Relaxed structures: Al6AsP2Sb3

In Al6AsP2Sb3, one As atom in 4 was replaced by Si, Sn or Te. All runs used one cell of 48 atoms, in which the atoms and the lattice relaxed.

Si substituting for As in Al6AsP2Sb3 (Cm), 1 in 4, relaxed in PBE:
48
Lattice="-6.2115 6.0063 -6.8807 6.2115 6.0063 -6.8807 6.2115 -8.3981 -6.8714" pbc="T T T"
Al 4.141 2.403 -17.312
Sb 6.247 1.213 -16.284
Sb 4.141 4.812 -16.293
Al 0.063 -2.36 -13.604
Al 4.141 -2.385 -13.592
Al 8.219 -2.36 -13.604
Al 2.068 1.209 -13.574
Al 6.214 1.209 -13.574
Al 0.067 4.835 -13.603
Al 4.141 4.75 -13.6
Al 2.005 8.439 -13.617
P -0.006 0.009 -12.907
Si 4.141 0.005 -12.918
P 8.288 0.009 -12.907
P 2.072 3.611 -12.896
P 6.209 3.611 -12.896
P -0.009 7.209 -12.903
As 4.141 7.213 -12.913
Al 2.069 -3.578 -10.532
Al 6.213 -3.578 -10.532
Al 0.005 0.004 -10.517
Al 4.141 0.014 -10.505
Al 8.277 0.004 -10.517
Al -2.07 3.609 -10.453
Al 2.085 3.608 -10.506
Al 6.196 3.608 -10.506
Al -0.012 7.222 -10.509
Al 4.141 7.211 -10.445
Sb 4.141 -4.781 -9.426
Sb 8.246 -4.793 -9.404
Sb 2.065 -1.201 -9.407
Sb 6.217 -1.201 -9.407
Sb 0.019 2.397 -9.429
Sb 4.141 2.396 -9.405
Sb 8.263 2.397 -9.429
Sb -2.07 6.006 -9.425
Sb 2.048 6.006 -9.426
Al 4.141 -4.867 -6.732
Al 2.004 -1.171 -6.723
Al 0.066 2.433 -6.736
Al 4.141 2.358 -6.73
As 4.141 -2.406 -6.036
P 2.079 1.202 -6.023
P -4.133 4.796 -6.049
P -0.008 4.796 -6.049
As 4.141 4.813 -6.027
Al 2.082 1.215 -3.629
Sb 0.022 0 -2.545

Sn substituting for As in Al6AsP2Sb3 (Cm), 1 in 4, relaxed in PBE:
48
Lattice="-6.2274 6.0463 -6.9039 6.2274 6.0463 -6.9039 6.2274 -8.4436 -6.8853" pbc="T T T"
Al 4.152 2.452 -17.345
Sb 6.282 1.244 -16.362
Sb 4.152 4.865 -16.339
Al 0.061 -2.367 -13.652
Al 8.243 -2.367 -13.652
Al 1.949 1.309 -13.658
Al 6.354 1.309 -13.658
Al 1.994 8.47 -13.662
Al 4.152 4.794 -13.641
Al 0.063 4.883 -13.625
Sn 4.152 0.006 -12.95
As 4.152 7.26 -12.956
P -0.032 0.015 -12.945
P 8.335 0.015 -12.945
P 2.064 3.675 -12.917
P 6.239 3.675 -12.917
P -0.024 7.261 -12.935
Al 2.091 -3.588 -10.588
Al 6.212 -3.588 -10.588
Al 0.01 0.019 -10.548
Al 8.294 0.019 -10.548
Al -2.076 3.615 -10.515
Al 2.09 3.637 -10.524
Al 6.214 3.637 -10.524
Al -0.009 7.276 -10.536
Al 4.152 7.263 -10.484
Al 4.152 0.025 -10.354
Sb 4.152 -4.811 -9.463
Sb 8.249 -4.802 -9.458
Sb 0.018 2.412 -9.461
Sb 8.285 2.412 -9.461
Sb -2.076 6.015 -9.502
Sb 2.057 6.047 -9.462
Sb 2.038 -1.23 -9.404
Sb 6.265 -1.23 -9.404
Sb 4.152 2.451 -9.387
Al 4.152 -4.9 -6.758
Al 0.082 2.424 -6.758
Al -2.076 5.899 -6.81
Al 2.013 -1.163 -6.721
Al 4.152 2.406 -6.72
As 4.152 -2.431 -6.073
P -4.16 4.788 -6.092
P 0.008 4.788 -6.092
P 2.1 1.215 -6.031
As 4.152 4.866 -6.024
Al 2.085 1.229 -3.632
Sb 0.019 0.001 -2.558

Te substituting for As in Al6AsP2Sb3 (Cm), 1 in 4, relaxed in PBE:
48
Lattice="-6.2941 6.0472 -6.8303 6.2941 6.0472 -6.8303 6.2941 -8.4687 -6.8325" pbc="T T T"
Al 4.196 2.441 -17.176
Sb 6.315 1.209 -16.236
Sb 4.196 4.86 -16.199
Al 1.833 1.358 -13.584
Al 6.56 1.358 -13.584
Al 0.052 -2.401 -13.524
Al 8.34 -2.401 -13.524
Al 4.196 4.793 -13.518
Al 0.049 4.879 -13.499
Al 2.028 8.465 -13.514
P -0.039 -0.007 -12.818
Te 4.196 0 -12.832
P 8.432 -0.007 -12.818
P 2.089 3.665 -12.81
P 6.303 3.665 -12.81
P -0.016 7.258 -12.814
As 4.196 7.257 -12.825
Al 2.118 -3.642 -10.434
Al 6.274 -3.642 -10.434
Al -0.009 0.013 -10.419
Al 8.402 0.013 -10.419
Al -2.098 3.61 -10.367
Al 2.086 3.629 -10.412
Al 6.306 3.629 -10.412
Al 0.01 7.248 -10.418
Al 4.196 7.247 -10.356
Al 4.196 -0.003 -10.135
Sb 4.196 -4.843 -9.377
Sb 8.371 -4.838 -9.406
Sb 2.042 -1.238 -9.36
Sb 6.351 -1.238 -9.36
Sb 0.014 2.417 -9.369
Sb 8.378 2.417 -9.369
Sb 4.196 2.473 -9.35
Sb -2.098 6.045 -9.408
Sb 2.086 6.043 -9.373
Al -2.098 5.748 -6.763
Al 4.196 -4.888 -6.696
Al 2.049 -1.169 -6.669
Al 0.07 2.418 -6.684
Al 4.196 2.376 -6.666
As 4.196 -2.421 -6.005
P 2.114 1.211 -5.984
P -4.214 4.799 -5.996
P 0.018 4.799 -5.996
As 4.196 4.847 -5.982
Al 2.088 1.2 -3.587
Sb 0.012 -0.004 -2.542
